Relaxed structures: Ge5C3

Biaxial strain was applied to Ge5C3 in the (001) plane. Positive strain is tensile. The atoms and the rest of the lattice relaxed, so that the only stress is the imposed one.

Ge5C3 (Cm), -1.5% biaxial strain in the (001) plane, relaxed in PBEsol (GPAW):
{"group": "Cm", "cell": {"a": 10.752, "b": 3.313, "c": 6.431, "beta": 96.91}, "sites": [["C", "2a", 0.02, 0.5, 0.5544], ["C", "2a", 0.1629, 0.5, 0.5793], ["C", "2a", 0.4449, 0, 0.7389], ["Ge", "2a", 0.1924, 0, 0.0482], ["Ge", "2a", 0.2403, 0.5, 0.316], ["Ge", "2a", 0.2559, 0, 0.7059], ["Ge", "2a", 0.4637, 0.5, 0.3653], ["Ge", "2a", 0.47, 0.5, 0.942]]}

Ge5C3 (Cm), +1.5% biaxial strain in the (001) plane, relaxed in PBEsol (GPAW):
{"group": "Cm", "cell": {"a": 11.081, "b": 3.414, "c": 6.253, "beta": 97.72}, "sites": [["C", "2a", 0.0204, 0.5, 0.5496], ["C", "2a", 0.1615, 0.5, 0.5807], ["C", "2a", 0.4449, 0, 0.7394], ["Ge", "2a", 0.1918, 0, 0.0548], ["Ge", "2a", 0.2404, 0.5, 0.3143], ["Ge", "2a", 0.2557, 0, 0.7077], ["Ge", "2a", 0.4598, 0.5, 0.3626], ["Ge", "2a", 0.4755, 0.5, 0.9409]]}

Ge5C3 (Cm), +3% biaxial strain in the (001) plane, relaxed in PBEsol (GPAW):
{"group": "Cm", "cell": {"a": 11.245, "b": 3.464, "c": 6.194, "beta": 98.08}, "sites": [["C", "2a", 0.0207, 0.5, 0.5483], ["C", "2a", 0.1607, 0.5, 0.5807], ["C", "2a", 0.4453, 0, 0.7397], ["Ge", "2a", 0.1914, 0, 0.0571], ["Ge", "2a", 0.2404, 0.5, 0.3138], ["Ge", "2a", 0.2555, 0, 0.7083], ["Ge", "2a", 0.4586, 0.5, 0.3619], ["Ge", "2a", 0.4772, 0.5, 0.9402]]}

Ge5C3 (Cm), +3% biaxial strain in the (001) plane, other dimensions held, relaxed in PBEsol (GPAW):
{"group": "Cm", "cell": {"a": 11.244, "b": 3.464, "c": 6.324, "beta": 97.6}, "sites": [["C", "2a", 0.0208, 0.5, 0.551], ["C", "2a", 0.1606, 0.5, 0.5793], ["C", "2a", 0.4457, 0, 0.7383], ["Ge", "2a", 0.1916, 0, 0.0558], ["Ge", "2a", 0.2399, 0.5, 0.314], ["Ge", "2a", 0.2555, 0, 0.7081], ["Ge", "2a", 0.4592, 0.5, 0.3641], ["Ge", "2a", 0.4765, 0.5, 0.9394]]}
